Relaxed structures: Si3Ge2Sn

Hydrostatic pressure was applied to Si3Ge2Sn. The atoms and the lattice relaxed at each pressure.

Si3Ge2Sn (I-4m2), relaxed in r2SCAN+rVV10 (VASP):
{"group": "I-4m2", "cell": {"a": 4.012, "c": 17.14}, "sites": [["Ge", "4f", 0, 0.5, 0.5952], ["Si", "2c", 0, 0.5, 0.25], ["Si", "4e", 0, 0, 0.1738], ["Sn", "2b", 0, 0, 0.5]]}

Si3Ge2Sn (I-4m2), relaxed in TM (VASP):
{"group": "I-4m2", "cell": {"a": 3.99, "c": 17.045}, "sites": [["Ge", "4f", 0, 0.5, 0.5952], ["Si", "2c", 0, 0.5, 0.25], ["Si", "4e", 0, 0, 0.1738], ["Sn", "2b", 0, 0, 0.5]]}

Si3Ge2Sn (I-4m2), at 1 GPa, relaxed in r2SCAN (VASP):
{"group": "I-4m2", "cell": {"a": 4.0, "c": 17.093}, "sites": [["Ge", "4f", 0, 0.5, 0.5952], ["Si", "2c", 0, 0.5, 0.25], ["Si", "4e", 0, 0, 0.1737], ["Sn", "2b", 0, 0, 0.5]]}

Si3Ge2Sn (I-4m2), at 1 GPa, relaxed in PBEsol (VASP):
{"group": "I-4m2", "cell": {"a": 3.996, "c": 17.042}, "sites": [["Ge", "4f", 0, 0.5, 0.5953], ["Si", "2c", 0, 0.5, 0.25], ["Si", "4e", 0, 0, 0.1738], ["Sn", "2b", 0, 0, 0.5]]}

Si3Ge2Sn (I-4m2), at 1 GPa, relaxed in r2SCAN+rVV10 (VASP):
{"group": "I-4m2", "cell": {"a": 3.995, "c": 17.07}, "sites": [["Ge", "4f", 0, 0.5, 0.5952], ["Si", "2c", 0, 0.5, 0.25], ["Si", "4e", 0, 0, 0.1738], ["Sn", "2b", 0, 0, 0.5]]}

Si3Ge2Sn (I-4m2), at 2 GPa, relaxed in r2SCAN (VASP):
{"group": "I-4m2", "cell": {"a": 3.984, "c": 17.026}, "sites": [["Ge", "4f", 0, 0.5, 0.5953], ["Si", "2c", 0, 0.5, 0.25], ["Si", "4e", 0, 0, 0.1737], ["Sn", "2b", 0, 0, 0.5]]}

Si3Ge2Sn (I-4m2), at 2 GPa, relaxed in PBEsol (VASP):
{"group": "I-4m2", "cell": {"a": 3.979, "c": 16.971}, "sites": [["Ge", "4f", 0, 0.5, 0.5954], ["Si", "2c", 0, 0.5, 0.25], ["Si", "4e", 0, 0, 0.1738], ["Sn", "2b", 0, 0, 0.5]]}

Si3Ge2Sn (I-4m2), at 2 GPa, relaxed in r2SCAN+rVV10 (VASP):
{"group": "I-4m2", "cell": {"a": 3.98, "c": 17.004}, "sites": [["Ge", "4f", 0, 0.5, 0.5953], ["Si", "2c", 0, 0.5, 0.25], ["Si", "4e", 0, 0, 0.1738], ["Sn", "2b", 0, 0, 0.5]]}

Si3Ge2Sn (I-4m2), at 2 GPa, relaxed in TM (VASP):
{"group": "I-4m2", "cell": {"a": 3.957, "c": 16.933}, "sites": [["Ge", "4f", 0, 0.5, 0.5952], ["Si", "2c", 0, 0.5, 0.25], ["Si", "4e", 0, 0, 0.1738], ["Sn", "2b", 0, 0, 0.5]]}

Si3Ge2Sn (I-4m2), at 3 GPa, relaxed in r2SCAN (VASP):
{"group": "I-4m2", "cell": {"a": 3.969, "c": 16.96}, "sites": [["Ge", "4f", 0, 0.5, 0.5953], ["Si", "2c", 0, 0.5, 0.25], ["Si", "4e", 0, 0, 0.1737], ["Sn", "2b", 0, 0, 0.5]]}

Si3Ge2Sn (I-4m2), at 3 GPa, relaxed in PBEsol (VASP):
{"group": "I-4m2", "cell": {"a": 3.964, "c": 16.905}, "sites": [["Ge", "4f", 0, 0.5, 0.5955], ["Si", "2c", 0, 0.5, 0.25], ["Si", "4e", 0, 0, 0.1738], ["Sn", "2b", 0, 0, 0.5]]}

Si3Ge2Sn (I-4m2), at 3 GPa, relaxed in r2SCAN+rVV10 (VASP):
{"group": "I-4m2", "cell": {"a": 3.966, "c": 16.942}, "sites": [["Ge", "4f", 0, 0.5, 0.5953], ["Si", "2c", 0, 0.5, 0.25], ["Si", "4e", 0, 0, 0.1738], ["Sn", "2b", 0, 0, 0.5]]}

Si3Ge2Sn (I-4m2), at 3 GPa, relaxed in TM (VASP):
{"group": "I-4m2", "cell": {"a": 3.94, "c": 16.886}, "sites": [["Ge", "4f", 0, 0.5, 0.5951], ["Si", "2c", 0, 0.5, 0.25], ["Si", "4e", 0, 0, 0.1737], ["Sn", "2b", 0, 0, 0.5]]}
